Relaxed structures: Pd2Si

One point defect at a time was put into Pd2Si: Pd-on-Si antisite (site 2 of 2); Pd vacancy (4-fold site); Si-on-Pd antisite (4-fold site). The perfect cell has 27 atoms. Its lattice was held, and the atoms relaxed.

Pd2Si (P31m), relaxed in LDA:
{"group": "P31m", "cell": {"a": 6.415, "c": 3.424}, "sites": [["Pd", "3c", 0, 0.2655, 0.0001], ["Pd", "3c", 0, 0.6069, 0.5002], ["Si", "1a", 0, 0, 0.5003], ["Si", "2b", "1/3", "2/3", 0.9994]]}

A neutral Pd-on-Si antisite (site 2 of 2) in Pd2Si (P31m), 27-atom cell, relaxed in LDA:
{"group": "R3m", "cell": {"a": 11.11, "c": 10.272}, "sites": [["Pd", "3a", 0, 0, 0.141], ["Pd", "9b", 0.0585, 0.5293, 0.8332], ["Pd", "9b", 0.0708, 0.5354, 0.5069], ["Pd", "9b", 0.0821, 0.5411, 0.1626], ["Pd", "9b", 0.1724, 0.0862, 0.6768], ["Pd", "9b", 0.1764, 0.0882, 0.3299], ["Pd", "9b", 0.2037, 0.1018, 0.9898], ["Si", "3a", 0, 0, 0.499], ["Si", "3a", 0, 0, 0.8559], ["Si", "18c", 0.0031, 0.342, 0.0011]]}

A neutral Pd vacancy (4-fold site) in Pd2Si (P31m), 27-atom cell, relaxed in LDA:
26
Lattice="6.4146 0 3.4241 -3.2073 5.5552 3.4241 -3.2073 -5.5552 3.4241" pbc="T T T"
Si -0.042 -0.073 1.781
Pd 1.72 0.012 3.399
Pd -0.849 1.496 3.399
Si -0.027 -3.663 3.471
Si -3.159 -1.855 3.471
Pd -1.899 -3.289 5.04
Pd 1.138 -2.201 5.035
Pd -2.475 -0.115 5.035
Si -0.017 -0.03 5.054
Pd 1.268 2.196 5.099
Pd 3.94 -0.205 5.24
Pd -2.147 3.31 5.24
Pd -0.828 -1.433 6.839
Pd 1.689 0.027 6.824
Pd -0.821 1.476 6.824
Si 3.214 1.849 6.79
Si -0.005 3.708 6.79
Pd 2.355 4.078 6.834
Pd 2.337 -4.081 6.905
Si 0.005 -3.661 6.851
Si -3.173 -1.826 6.851
Pd -4.703 -0.017 6.905
Pd 1.274 -2.138 8.561
Pd -2.489 0.034 8.561
Si 0.032 0.056 8.581
Pd 1.308 2.266 8.708

A neutral Si-on-Pd antisite (4-fold site) in Pd2Si (P31m), 27-atom cell, relaxed in LDA:
27
Lattice="6.4146 0 3.4241 -3.2073 5.5552 3.4241 -3.2073 -5.5552 3.4241" pbc="T T T"
Si 0.039 0.067 1.73
Si -0.911 -1.578 3.441
Pd 1.758 0.047 3.422
Pd -0.838 1.546 3.422
Si 3.213 1.892 3.463
Si 0.032 3.728 3.463
Pd -1.884 -3.264 5.026
Pd 1.074 -2.207 5.01
Pd -2.448 -0.173 5.01
Si 0.042 0.073 5.121
Pd 1.284 2.224 5.116
Pd 3.969 -0.156 5.269
Pd -2.12 3.359 5.269
Si 2.993 -1.883 6.801
Pd -0.828 -1.434 6.836
Si -3.127 1.651 6.801
Si 3.225 1.875 6.799
Si 0.011 3.731 6.799
Pd 2.312 -4.107 6.86
Pd -4.713 -0.052 6.86
Pd 1.694 0.072 6.866
Pd -0.784 1.503 6.866
Pd 2.362 4.091 6.863
Pd 1.227 -2.173 8.555
Pd -2.496 -0.024 8.555
Si 0.005 0.009 8.578
Pd 1.323 2.292 8.703
